Relaxed structures: Na4CdAs2

In Na4CdAs2, one As atom in 14 was replaced by Ge or Sn. All runs used one cell of 49 atoms, in which the atoms and the lattice relaxed.

Na4CdAs2 (R-3m), relaxed in r2SCAN:
{"group": "R-3m", "cell": {"a": 5.108, "c": 26.279}, "sites": [["As", "6c", 0, 0, 0.0945], ["Cd", "3a", 0, 0, 0], ["Na", "6c", 0, 0, 0.2072], ["Na", "6c", 0, 0, 0.4054]]}

Sn substituting for As in Na4CdAs2 (R-3m), 1 in 14, spin-polarized, relaxed in r2SCAN:
{"group": "R3", "cell": {"a": 13.568, "c": 26.486}, "sites": [["As", "3a", 0, 0, 0.2424], ["As", "9b", 0.0458, 0.8101, 0.7144], ["As", "9b", 0.0478, 0.8086, 0.902], ["As", "9b", 0.1432, 0.4283, 0.2371], ["As", "9b", 0.1435, 0.4299, 0.0495], ["Cd", "3a", 0, 0, 0.1481], ["Cd", "9b", 0.0456, 0.8076, 0.8083], ["Cd", "9b", 0.144, 0.429, 0.1434], ["Na", "3a", 0, 0, 0.3521], ["Na", "3a", 0, 0, 0.549], ["Na", "3a", 0, 0, 0.7369], ["Na", "3a", 0, 0, 0.9296], ["Na", "9b", 0.0471, 0.8091, 0.6015], ["Na", "9b", 0.0472, 0.8113, 0.2138], ["Na", "9b", 0.0487, 0.8103, 0.4051], ["Na", "9b", 0.0493, 0.802, 0.0143], ["Na", "9b", 0.136, 0.4194, 0.7411], ["Na", "9b", 0.1411, 0.4273, 0.5487], ["Na", "9b", 0.1432, 0.4288, 0.3489], ["Na", "9b", 0.1436, 0.4305, 0.9367], ["Sn", "3a", 0, 0, 0.0474]]}

Sn substituting for As in Na4CdAs2 (R-3m), 1 in 14, spin-polarized, relaxed in PBEsol:
{"group": "R3", "cell": {"a": 13.545, "c": 26.304}, "sites": [["As", "3a", 0, 0, 0.385], ["As", "9b", 0.0459, 0.8103, 0.8571], ["As", "9b", 0.0479, 0.8087, 0.0452], ["As", "9b", 0.1432, 0.4283, 0.3803], ["As", "9b", 0.1435, 0.4299, 0.1922], ["Cd", "3a", 0, 0, 0.2903], ["Cd", "9b", 0.0456, 0.8077, 0.9513], ["Cd", "9b", 0.144, 0.4292, 0.2863], ["Na", "3a", 0, 0, 0.0716], ["Na", "3a", 0, 0, 0.4955], ["Na", "3a", 0, 0, 0.6909], ["Na", "3a", 0, 0, 0.8809], ["Na", "9b", 0.047, 0.8089, 0.7437], ["Na", "9b", 0.0472, 0.8113, 0.3552], ["Na", "9b", 0.0487, 0.8103, 0.5491], ["Na", "9b", 0.0492, 0.8022, 0.158], ["Na", "9b", 0.1369, 0.4206, 0.8852], ["Na", "9b", 0.141, 0.4272, 0.6906], ["Na", "9b", 0.1429, 0.4286, 0.4926], ["Na", "9b", 0.1437, 0.4305, 0.0788], ["Sn", "3a", 0, 0, 0.1893]]}
